Relaxed structures: InSe

In strained InSe, one In atom in 16 was replaced by Ge or Cd. All runs used one cell of 32 atoms, in which the atoms and the lattice normal to the strained plane relaxed.

InSe (P63/mmc), under -4.5% of biaxial strain in the (0001) plane, relaxed in PBE+D3(BJ):
{"group": "P6_3/mmc", "cell": {"a": 3.852, "c": 17.302}, "sites": [["In", "4f", "1/3", "2/3", 0.1697], ["Se", "4f", "1/3", "2/3", 0.5895]]}

Ge substituting for In in InSe (P63/mmc), under -4.5% of biaxial strain in the (0001) plane, 1 in 16, spin-polarized, relaxed in PBE+D3(BJ):
{"group": "P3m1", "cell": {"a": 7.703, "c": 17.24}, "sites": [["Ge", "1a", 0, 0, 0.3414], ["In", "1a", 0, 0, 0.1754], ["In", "1c", "2/3", "1/3", 0.669], ["In", "1c", "2/3", "1/3", 0.8308], ["In", "3d", 0.0022, 0.5011, 0.1675], ["In", "3d", 0.1671, 0.3342, 0.8305], ["In", "3d", 0.1673, 0.3345, 0.6692], ["In", "3d", 0.5014, 0.0029, 0.3286], ["Se", "1a", 0, 0, 0.5894], ["Se", "1a", 0, 0, 0.9104], ["Se", "1c", "2/3", "1/3", 0.0889], ["Se", "1c", "2/3", "1/3", 0.4111], ["Se", "3d", 0.0004, 0.5002, 0.5881], ["Se", "3d", 0.0005, 0.5003, 0.9114], ["Se", "3d", 0.165, 0.33, 0.0886], ["Se", "3d", 0.1659, 0.3317, 0.4106]]}

Cd substituting for In in InSe (P63/mmc), under -4.5% of biaxial strain in the (0001) plane, 1 in 16, spin-polarized, relaxed in PBE+D3(BJ):
{"group": "P3m1", "cell": {"a": 7.703, "c": 16.971}, "sites": [["Cd", "1a", 0, 0, 0.3298], ["In", "1a", 0, 0, 0.1698], ["In", "1c", "2/3", "1/3", 0.6672], ["In", "1c", "2/3", "1/3", 0.8313], ["In", "3d", 0.004, 0.502, 0.1698], ["In", "3d", 0.0068, 0.5034, 0.334], ["In", "3d", 0.1666, 0.3333, 0.6673], ["In", "3d", 0.1668, 0.3335, 0.8311], ["Se", "1a", 0, 0, 0.586], ["Se", "1a", 0, 0, 0.9123], ["Se", "1c", "2/3", "1/3", 0.0904], ["Se", "1c", "2/3", "1/3", 0.4104], ["Se", "3d", 0.0002, 0.5001, 0.9127], ["Se", "3d", 0.0002, 0.5001, 0.586], ["Se", "3d", 0.1655, 0.3311, 0.4136], ["Se", "3d", 0.1668, 0.3337, 0.0865]]}
